Relaxed structures: Ta4MoS10

Biaxial strain was applied to a sheet of Ta4MoS10 in its plane. Positive strain is tensile. Only the atoms relaxed in the strained cells.

A sheet of Ta4MoS10, relaxed in PBE:
15
Lattice="14.4628 -0.0011 0 -0.3788 3.2894 0 0 0 16.1655" pbc="T T F"
S 7.655 0.881 6.536
S 13.261 1.527 6.516
S 4.563 2.192 6.509
S 10.334 2.856 6.525
S 1.88 0.216 6.552
Ta 3.823 0.44 8.088
Ta 9.6 1.105 8.088
Ta 0.635 1.74 8.088
Ta 6.47 2.411 8.088
Mo 12.191 3.07 8.088
S 1.88 0.216 9.623
S 7.655 0.881 9.639
S 10.334 2.856 9.65
S 13.261 1.527 9.659
S 4.563 2.192 9.666

A sheet of Ta4MoS10, +0.8% biaxial strain in its plane, relaxed in PBE:
15
Lattice="14.5778 -0.0014 0 -0.3818 3.3161 0 0 0 16.1655" pbc="T T F"
S 7.713 0.888 6.544
S 13.369 1.539 6.528
S 4.597 2.209 6.517
S 10.415 2.879 6.535
S 1.896 0.218 6.559
Ta 3.856 0.444 8.088
Ta 9.674 1.114 8.088
Ta 0.645 1.754 8.088
Ta 6.52 2.431 8.088
Mo 12.286 3.095 8.088
S 1.896 0.218 9.616
S 7.713 0.888 9.631
S 13.369 1.539 9.647
S 10.415 2.879 9.64
S 4.597 2.209 9.659

A sheet of Ta4MoS10, +1.6% biaxial strain in its plane, relaxed in PBE:
15
Lattice="14.6935 -0.0014 0 -0.3849 3.3424 0 0 0 16.1655" pbc="T T F"
S 13.477 1.552 6.539
S 4.632 2.227 6.524
S 10.497 2.902 6.544
S 1.913 0.22 6.565
S 7.772 0.895 6.552
Ta 3.889 0.448 8.088
Ta 9.749 1.123 8.088
Ta 0.654 1.769 8.088
Ta 6.571 2.45 8.088
Mo 12.382 3.119 8.088
S 1.913 0.22 9.61
S 7.772 0.895 9.624
S 13.477 1.552 9.636
S 10.497 2.902 9.631
S 4.632 2.227 9.651

A sheet of Ta4MoS10, +3.2% biaxial strain in its plane, relaxed in PBE:
15
Lattice="14.9249 -0.0014 0 -0.3909 3.395 0 0 0 16.1655" pbc="T T F"
S 4.702 2.261 6.538
S 1.946 0.224 6.578
S 7.891 0.909 6.567
S 13.693 1.577 6.56
S 10.661 2.948 6.561
Ta 3.956 0.455 8.088
Ta 9.9 1.14 8.088
Ta 0.672 1.797 8.088
Ta 6.672 2.488 8.088
Mo 12.574 3.168 8.088
S 1.946 0.224 9.597
S 7.891 0.909 9.608
S 13.693 1.577 9.615
S 4.702 2.261 9.637
S 10.661 2.948 9.614
